Crystal record: Mg2Co5GeC2 (P4/mbm)

The starting structure is that of Mg2Ir5B2Ge (P4/mbm), with Ir replaced by Co, and B replaced by C.

Method
VASP relaxed the atoms and the lattice in PBE, with PBE PAW potentials (C, Mg, Co, Ge_d), a 520 eV cutoff, Gaussian smearing of 0.1 eV and 3×3×10 k-points along the computed cell's own vectors. The spins are collinear and spin–orbit coupling is left out, so no moment has an orbital part. An atom's moment is the part within a sphere round it, so the atoms' moments needn't add up to the cell's.

Computing times, on virtual CPUs of a shared Intel Xeon server
Method | k-points | Work | Runs | Total CPU time
PBE (VASP) | 3×3×10 | 1 cell of 20 atoms, relaxed | 5 | 65 min
A total includes any relaxation, mostly from another method's geometry, and further runs for band edges, spin states, other properties or references, whose cells and meshes can differ.

The PBE formation energy is against the pure elements, each relaxed by the same method, and has no fitted corrections. In a test on known compounds, such values lay typically 0.05 eV per atom from measured enthalpies, and over 0.18 in one case of ten. It doesn't show whether the crystal is stable against other compounds.

Structure
The crystal is tetragonal (P4/mbm). Its 20-atom cell in extended XYZ format, in Å:
20
Lattice="8.6572 0 0 0 8.6572 0 0 0 2.815" pbc="T T T"
C 1.053 5.382 0
C 7.604 3.276 0
C 3.276 1.053 0
C 5.382 7.604 0
Mg 2.794 7.122 0
Mg 5.864 1.535 0
Mg 1.535 2.794 0
Mg 7.122 5.864 0
Co 0 4.329 1.408
Co 4.329 0 1.408
Co 4.936 6.297 1.408
Co 3.722 2.361 1.408
Co 8.05 1.968 1.408
Co 0.607 6.689 1.408
Co 6.297 3.722 1.408
Co 2.361 4.936 1.408
Co 1.968 0.607 1.408
Co 6.689 8.05 1.408
Ge 4.329 4.329 0
Ge 0 0 0

Spin moments in μB, in the same order of atoms:
PBE: 0.00 0.00 0.00 0.00 0.00 0.00 0.00 0.00 0.00 0.00 0.00 0.00 0.00 0.00 0.00 0.00 0.00 0.00 0.00 0.00

Results
Net spin moment of the 20-atom cell: PBE gives 0.00 μB
Formation energy: PBE gives −0.077 eV/atom
Volume: PBE gives 10.55 Å³ per atom

In PBE the state given has no atom with a moment of 0.1 μB or more, and no gap or one of under 0.1 eV. Its spins started with sizes of 2.5 μB on Co. The crystal was first relaxed from a start with parallel spins, and two other patterns of signs were then tried at that geometry. Both ended with much the same moments as the first. An order that wasn't tried may lie lower. The relaxation kept the symmetry of the atoms and their starting spins. Any distortions of under 0.02 Å were then averaged out.